Computed properties of BaSrCaSnO (Pmm2)

BaSrCaSnO was built from Ba3SnO (Pm-3m) by replacing 66.7% of the Ba by Sr in an ordered pattern, then making a 2 + 2 superlattice of Sr and Ca (100) planes.

How was it computed?
r2SCAN: meta-GGA DFT (VASP), gave the structure
PBEsol: plane-wave DFT (VASP), relaxed for itself
MACE-MPA-0+D3(BJ): machine-learned potential, relaxed for itself
SG4: plane-wave DFT (VASP), relaxed for itself

Computing times, on virtual CPUs of a shared AMD EPYC server
Method | k-points | One run
r2SCAN (VASP) | 5×5×2 | 5.6 min on 2 CPUs
PBEsol (VASP) | 5×5×2 | 3 min on 2 CPUs
SG4 (VASP) | 5×5×2 | 2.5 min on 2 CPUs
HSE06 (VASP) | 3×3×1 | 3.8 min on 6 CPUs
MACE-MPA-0+D3(BJ) | n/a | under 1 s on 1 CPU
One run is the wall time to compute the 10-atom cell from scratch, at fixed geometry with those k-points, plus any analysis of its bands, orbitals and charges, which differs between methods.

SG4 is a GGA for solids, built on the semiclassical atom's expansion to fourth order.

Where are the atoms?
The crystal is orthorhombic (Pmm2). Its primitive cell in POSCAR format:
BaSrCaSnO
1.0
5.1235 0 0
0 5.2987 0
0 0 10.2309
O Sn Ca Sr Ba
2 2 2 2 2
Direct
0.5 0.5 0.2375
0.5 0.5 0.7654
0 0 0.0034
0 0 0.4968
0.5 0.5 0.0032
0 0.5 0.2383
0.5 0.5 0.495
0 0.5 0.76
0.5 0 0.2475
0.5 0 0.7529

What does the calculation predict?
Formation energy (eV/atom): r2SCAN gives −1.651, PBEsol gives −1.543, MACE-MPA-0+D3(BJ) gives −1.607
Volume per atom (Å³): r2SCAN gives 27.77, PBEsol gives 26.81, MACE-MPA-0+D3(BJ) gives 27.21, SG4 gives 26.91
Bulk modulus (GPa): MACE-MPA-0+D3(BJ) gives 49

It has no band gap in r2SCAN.

What is known of its stability?
At 0 K, MACE-MPA-0+D3(BJ) finds a vibration that is very soft or unstable.